Monoclinic LuScHf2Ge8 from first principles

This crystal was built from ScHfGe4 (Amm2) by replacing 50% of the Sc by Lu in an ordered pattern.

r2SCAN: meta-GGA DFT, gave the structure
PBEsol: plane-wave DFT, relaxed for itself
SevenNet-0: machine-learned potential, relaxed for itself

Computing times, on virtual CPUs of a shared AMD EPYC server
Method | k-points | One run
r2SCAN | 6×6×5 | 3 min on 1 CPU
PBEsol | 6×6×5 | 1.9 min on 1 CPU
r2SCAN+SOC | 6×6×5 | 2.3 min on 4 CPUs
HSE06 | 6×6×5 | 2 min on 8 CPUs
HSE12s | 6×6×5 | 2 min on 8 CPUs
SevenNet-0 | n/a | under 1 s on 1 CPU
One run is the wall time to compute the 12-atom cell from scratch, at fixed geometry with those k-points, plus any analysis of its bands, orbitals and charges, which differs between methods.

The density of states is a broadened average over interpolated bands, and can be 20% or more from the value at the Fermi level itself.

The crystal is monoclinic (Cm). Its primitive cell in extended XYZ format, in Å:
12
Lattice="3.7651 3.8342 0.0002 -3.7651 3.8342 0.0002 0 -1.9167 7.6623" pbc="T T T"
Lu 0 0 0.004
Sc 0 3.835 0.015
Ge 0 5.738 2.245
Ge 0 1.931 2.246
Ge 0 0.005 5.139
Ge 0 3.829 5.15
Ge 1.885 3.835 6.854
Ge -1.885 3.835 6.854
Ge 1.87 3.835 2.273
Ge -1.87 3.835 2.273
Hf 1.884 1.917 4.43
Hf -1.884 1.917 4.43

At 0 K, r2SCAN finds no imaginary vibration at the zone centre.

Formation energy (eV/atom): r2SCAN gives −0.548, PBEsol gives −0.617, SevenNet-0 gives −0.558
Volume per atom (Å³): r2SCAN gives 18.44, PBEsol gives 17.90, SevenNet-0 gives 18.86
Bulk modulus (GPa): PBEsol gives 103, SevenNet-0 gives 81
Density of states within 0.4 eV of E_F (states/eV per atom): r2SCAN gives 0.27, PBEsol gives 0.29
Shear modulus (GPa): PBEsol gives 73, SevenNet-0 gives 30
Debye temperature from elasticity (K): PBEsol gives 359, SevenNet-0 gives 236

It has no band gap in r2SCAN, and the states at the Fermi level are mainly Ge p and Hf d. It has none in HSE06 or HSE12s either.